Relaxed structures from a DFT study of As on Zn's site in ZnO (P63mc)

They can include metastable forms, forms that only their symmetry keeps from distorting, and reference structures, such as a clean host or a free molecule. Many lattices were held, and may come from another functional.

A supercell with the defect (1 As, 36 O and 35 Zn atoms, charge +1), relaxed in r2SCAN:
72
Lattice="9.7223 0 0 4.8612 8.4198 0 0 0 10.4402" pbc="T T T"
As 9.59 1.796 0.03
Zn 8.056 4.676 0.012
Zn 6.457 7.447 0.011
Zn 3.229 1.946 0.068
Zn 11.402 4.63 0.068
O 6.495 1.88 1.939
O 9.826 1.931 1.865
O 12.978 7.491 1.939
O 3.253 1.899 2.021
O 4.877 4.687 1.958
O 8.128 4.675 1.971
O 11.374 4.674 2.021
O 6.493 7.508 1.971
O 9.72 7.483 1.961
Zn 4.876 0.926 2.594
Zn 8.069 0.916 2.581
Zn 6.487 3.747 2.593
Zn 4.869 6.55 2.593
Zn 8.11 6.553 2.622
Zn 11.343 6.566 2.593
Zn 1.701 0.913 2.673
Zn 3.283 3.766 2.666
Zn 9.743 3.822 2.673
O 8.112 0.942 4.533
O 1.611 0.942 4.62
O 4.846 0.928 4.565
O 3.251 3.749 4.631
O 9.723 3.731 4.62
O 6.494 3.76 4.564
O 8.097 6.546 4.599
O 11.329 6.539 4.564
O 4.883 6.552 4.564
Zn 3.256 1.875 5.243
Zn 6.466 1.881 5.153
Zn 9.707 1.862 5.242
Zn 4.883 4.692 5.226
Zn 8.097 4.682 5.242
Zn 11.353 4.69 5.243
Zn 6.483 7.479 5.242
Zn 9.727 7.488 5.221
Zn 12.964 7.467 5.153
O 6.409 1.891 7.108
O 12.945 7.411 7.108
O 9.657 1.833 7.236
O 3.2 1.861 7.225
O 11.314 4.647 7.225
O 4.862 4.678 7.203
O 8.105 4.66 7.237
O 6.469 7.496 7.238
O 9.71 7.476 7.195
Zn 7.992 0.871 7.717
Zn 1.591 0.941 7.8
Zn 4.854 0.925 7.835
Zn 3.243 3.743 7.813
Zn 6.465 3.715 7.814
Zn 9.713 3.712 7.799
Zn 4.83 6.547 7.814
Zn 8.1 6.546 7.823
Zn 11.331 6.547 7.836
O 7.479 0.576 9.522
O 4.67 0.908 9.802
O 6.487 3.708 9.803
O 3.263 3.755 9.798
O 11.224 6.397 9.803
O 8.058 6.524 9.811
O 4.835 6.571 9.803
O 1.473 1.081 9.926
O 9.774 3.543 9.926
Zn 6.348 1.823 10.396
Zn 4.883 4.691 10.419
Zn 12.856 7.394 10.396
Zn 9.709 7.477 10.414

A supercell with the defect (1 As, 96 O and 95 Zn atoms, charge +1), relaxed in r2SCAN:
192
Lattice="12.9631 0 0 6.4815 11.2264 0 0 0 15.6603" pbc="T T T"
As 12.878 1.82 0.001
Zn 3.296 1.936 0.05
Zn 6.403 1.886 0.009
Zn 4.898 4.7 0.003
Zn 11.295 4.672 0.013
Zn 14.667 4.692 0.049
Zn 16.176 7.41 0.009
Zn 12.956 7.479 0.003
Zn 8.074 10.252 0.012
Zn 11.335 10.287 0.003
O 13.075 1.936 1.85
O 3.273 1.895 2.008
O 6.482 1.884 1.987
O 9.741 1.882 1.951
O 4.88 4.688 1.981
O 8.118 4.682 1.97
O 11.364 4.671 1.974
O 14.621 4.692 2.007
O 6.494 7.496 1.969
O 9.731 7.489 1.967
O 12.968 7.48 1.982
O 16.216 7.478 1.987
O 8.107 10.313 1.973
O 11.342 10.297 1.981
O 14.59 10.294 1.96
O 17.843 10.302 1.95
Zn 1.712 0.918 2.649
Zn 4.89 0.929 2.638
Zn 8.105 0.936 2.588
Zn 11.313 0.918 2.591
Zn 9.724 3.745 2.611
Zn 6.499 3.753 2.617
Zn 12.993 3.83 2.649
Zn 4.88 6.558 2.617
Zn 8.109 6.553 2.604
Zn 11.343 6.559 2.615
Zn 14.592 6.576 2.637
Zn 9.732 9.35 2.615
Zn 6.485 9.356 2.61
Zn 12.971 9.359 2.599
Zn 16.207 9.357 2.588
Zn 3.281 3.765 2.658
O 11.373 0.953 4.544
O 1.625 0.947 4.593
O 4.863 0.936 4.607
O 8.115 0.942 4.569
O 3.249 3.747 4.624
O 6.49 3.748 4.592
O 9.736 3.746 4.584
O 12.975 3.741 4.594
O 11.346 6.548 4.589
O 4.871 6.553 4.592
O 8.111 6.554 4.581
O 14.585 6.551 4.607
O 6.492 9.366 4.583
O 9.723 9.36 4.589
O 12.963 9.355 4.579
O 16.216 9.364 4.569
Zn 6.494 1.875 5.215
Zn 9.734 1.873 5.205
Zn 12.975 1.878 5.247
Zn 4.879 4.688 5.239
Zn 8.112 4.685 5.217
Zn 11.347 4.684 5.234
Zn 6.492 7.49 5.217
Zn 9.727 7.487 5.227
Zn 12.962 7.492 5.23
Zn 16.214 7.493 5.215
Zn 8.109 10.293 5.234
Zn 11.348 10.287 5.23
Zn 14.587 10.293 5.195
Zn 17.832 10.3 5.205
Zn 3.255 1.877 5.252
Zn 14.595 4.687 5.252
O 3.232 1.869 7.224
O 6.474 1.872 7.191
O 9.722 1.87 7.182
O 12.962 1.871 7.215
O 4.859 4.677 7.214
O 8.101 4.679 7.194
O 11.349 4.676 7.207
O 14.577 4.671 7.225
O 6.483 7.483 7.194
O 9.723 7.484 7.205
O 12.958 7.481 7.207
O 16.201 7.478 7.192
O 8.103 10.297 7.207
O 11.337 10.288 7.206
O 14.575 10.286 7.172
O 17.823 10.292 7.182
Zn 4.862 0.933 7.834
Zn 8.094 0.928 7.8
Zn 11.334 0.931 7.823
Zn 3.242 3.743 7.848
Zn 6.484 3.74 7.828
Zn 9.719 3.743 7.817
Zn 8.1 6.548 7.831
Zn 11.34 6.547 7.842
Zn 4.861 6.553 7.828
Zn 14.582 6.551 7.835
Zn 6.481 9.353 7.817
Zn 9.72 9.353 7.841
Zn 12.963 9.355 7.828
Zn 16.193 9.353 7.801
Zn 1.617 0.932 7.858
Zn 12.958 3.741 7.858
O 1.605 0.933 9.845
O 4.845 0.933 9.816
O 8.075 0.921 9.775
O 11.322 0.924 9.802
O 3.235 3.739 9.832
O 6.48 3.738 9.808
O 12.953 3.73 9.845
O 9.718 3.752 9.795
O 4.857 6.55 9.807
O 8.099 6.547 9.811
O 11.336 6.539 9.825
O 14.573 6.536 9.817
O 6.488 9.348 9.795
O 12.952 9.349 9.807
O 16.177 9.34 9.776
O 9.711 9.354 9.825
Zn 3.237 1.869 10.446
Zn 6.475 1.866 10.431
Zn 9.684 1.871 10.383
Zn 12.931 1.852 10.44
Zn 4.866 4.681 10.432
Zn 8.096 4.676 10.435
Zn 14.58 4.675 10.447
Zn 6.477 7.48 10.435
Zn 9.716 7.48 10.441
Zn 12.959 7.483 10.437
Zn 16.196 7.481 10.431
Zn 11.34 10.287 10.437
Zn 14.576 10.287 10.43
Zn 17.805 10.259 10.383
Zn 11.327 4.673 10.451
Zn 8.091 10.279 10.451
O 9.649 1.889 12.345
O 17.803 10.218 12.346
O 3.209 1.867 12.448
O 6.451 1.868 12.409
O 4.859 4.677 12.416
O 8.094 4.68 12.418
O 14.564 4.651 12.448
O 6.479 7.477 12.418
O 9.718 7.481 12.429
O 12.952 7.475 12.421
O 16.186 7.46 12.409
O 11.329 10.286 12.421
O 14.569 10.282 12.409
O 12.9 1.834 12.455
O 11.341 4.658 12.457
O 8.085 10.298 12.457
Zn 11.229 0.87 12.948
Zn 1.592 0.94 12.992
Zn 4.852 0.927 13.041
Zn 8.078 0.925 13.049
Zn 3.253 3.748 13.042
Zn 6.478 3.733 13.036
Zn 9.696 3.718 13.035
Zn 12.953 3.714 12.993
Zn 8.093 6.544 13.045
Zn 11.336 6.547 13.044
Zn 14.571 6.544 13.041
Zn 4.852 6.55 13.036
Zn 6.448 9.344 13.035
Zn 9.718 9.35 13.043
Zn 16.183 9.34 13.049
Zn 12.955 9.35 13.042
O 10.802 0.625 14.792
O 4.795 0.925 15.025
O 7.945 0.915 15.019
O 6.486 3.745 15.022
O 9.726 3.713 15.025
O 3.271 3.759 15.028
O 11.344 6.511 15.033
O 14.541 6.496 15.025
O 4.865 6.552 15.022
O 8.105 6.551 15.029
O 16.108 9.23 15.02
O 12.923 9.332 15.025
O 6.459 9.373 15.025
O 9.691 9.374 15.033
O 1.531 1.088 15.138
O 13.05 3.586 15.138
Zn 9.591 1.83 15.626
Zn 8.104 4.677 15.649
Zn 6.481 7.487 15.648
Zn 9.725 7.485 15.647
Zn 17.723 10.199 15.625
Zn 14.564 10.28 15.625

A supercell with the defect (1 As, 36 O and 35 Zn atoms, charge +1), relaxed in HSE06 with r2SCAN's correction to the forces for the k-mesh:
72
Lattice="9.7644 0 0 4.8822 8.4562 0 0 0 10.4873" pbc="T T T"
As 9.653 1.815 0.03
Zn 8.086 4.696 0.015
Zn 6.483 7.476 0.015
Zn 3.25 1.952 0.062
Zn 11.452 4.658 0.062
O 9.873 1.941 1.858
O 3.27 1.906 2.026
O 6.522 1.888 1.953
O 4.899 4.707 1.971
O 8.161 4.695 1.982
O 11.423 4.698 2.026
O 6.52 7.538 1.982
O 9.763 7.516 1.974
O 13.033 7.523 1.953
Zn 4.897 0.931 2.61
Zn 8.097 0.916 2.592
Zn 6.514 3.762 2.609
Zn 4.888 6.578 2.61
Zn 8.146 6.582 2.633
Zn 11.392 6.594 2.61
Zn 1.711 0.918 2.675
Zn 3.294 3.781 2.672
Zn 9.788 3.841 2.675
O 1.617 0.945 4.632
O 4.867 0.932 4.589
O 8.144 0.944 4.553
O 9.763 3.746 4.631
O 3.263 3.764 4.646
O 6.52 3.773 4.589
O 4.9 6.579 4.589
O 8.132 6.574 4.62
O 11.377 6.568 4.589
Zn 6.494 1.888 5.185
Zn 4.899 4.708 5.249
Zn 9.768 7.519 5.246
Zn 13.018 7.499 5.185
Zn 3.267 1.882 5.261
Zn 9.745 1.868 5.255
Zn 8.131 4.7 5.261
Zn 11.4 4.707 5.261
Zn 6.509 7.511 5.261
O 6.437 1.898 7.147
O 12.999 7.443 7.147
O 4.88 4.696 7.236
O 9.749 7.507 7.23
O 9.697 1.839 7.261
O 3.212 1.869 7.254
O 8.14 4.679 7.268
O 11.362 4.665 7.254
O 6.496 7.527 7.268
Zn 1.593 0.946 7.817
Zn 8.022 0.872 7.767
Zn 6.491 3.732 7.848
Zn 9.754 3.724 7.817
Zn 4.85 6.573 7.848
Zn 4.871 0.928 7.871
Zn 3.254 3.757 7.85
Zn 8.132 6.573 7.86
Zn 11.377 6.572 7.871
O 7.536 0.593 9.584
O 4.7 0.914 9.849
O 6.514 3.729 9.848
O 3.276 3.771 9.845
O 11.278 6.433 9.849
O 4.858 6.597 9.848
O 8.094 6.553 9.859
O 1.48 1.094 9.977
O 9.824 3.554 9.978
Zn 6.384 1.834 10.445
Zn 12.917 7.432 10.445
Zn 4.901 4.71 10.469
Zn 9.752 7.51 10.465

A supercell with the defect (1 As, 36 O and 35 Zn atoms, charge +1), relaxed in PBEsol with r2SCAN's correction to the forces for the k-mesh:
72
Lattice="9.708 0 0 4.854 8.4074 0 0 0 10.449" pbc="T T T"
As 9.579 1.792 0.02
Zn 3.241 1.923 0.045
Zn 11.373 4.647 0.044
Zn 8.046 4.67 0.011
Zn 6.45 7.437 0.01
O 9.786 1.911 1.923
O 3.244 1.884 2.001
O 6.481 1.872 1.953
O 4.861 4.675 1.962
O 8.104 4.665 1.971
O 11.343 4.669 2
O 6.476 7.487 1.971
O 9.702 7.469 1.968
O 12.952 7.479 1.952
Zn 4.863 0.924 2.606
Zn 8.063 0.918 2.604
Zn 3.26 3.75 2.649
Zn 6.469 3.739 2.605
Zn 4.855 6.536 2.604
Zn 8.089 6.538 2.624
Zn 11.323 6.55 2.605
Zn 1.687 0.908 2.669
Zn 9.72 3.807 2.669
O 1.609 0.934 4.617
O 4.837 0.927 4.575
O 8.091 0.935 4.557
O 3.238 3.738 4.615
O 6.476 3.747 4.574
O 9.703 3.729 4.618
O 4.865 6.539 4.573
O 8.081 6.534 4.598
O 11.311 6.529 4.574
Zn 3.243 1.871 5.239
Zn 6.454 1.875 5.176
Zn 9.694 1.86 5.234
Zn 4.863 4.677 5.226
Zn 8.08 4.673 5.243
Zn 11.331 4.677 5.24
Zn 6.469 7.464 5.243
Zn 9.706 7.472 5.222
Zn 12.94 7.455 5.176
O 6.402 1.875 7.139
O 12.916 7.409 7.138
O 9.646 1.832 7.224
O 3.193 1.857 7.221
O 11.295 4.64 7.221
O 4.843 4.664 7.202
O 8.08 4.651 7.233
O 6.451 7.473 7.233
O 9.686 7.46 7.197
Zn 7.986 0.874 7.729
Zn 1.584 0.931 7.795
Zn 4.828 0.918 7.829
Zn 3.229 3.732 7.822
Zn 6.446 3.711 7.823
Zn 9.689 3.706 7.796
Zn 4.819 6.528 7.823
Zn 8.077 6.53 7.829
Zn 11.3 6.525 7.83
O 7.696 0.71 9.627
O 4.727 0.907 9.803
O 3.247 3.744 9.803
O 6.47 3.712 9.808
O 11.239 6.443 9.804
O 8.054 6.518 9.815
O 4.831 6.552 9.808
O 1.509 1.04 9.892
O 9.743 3.587 9.891
Zn 6.358 1.841 10.426
Zn 4.865 4.679 10.435
Zn 12.862 7.392 10.425
Zn 9.687 7.462 10.441
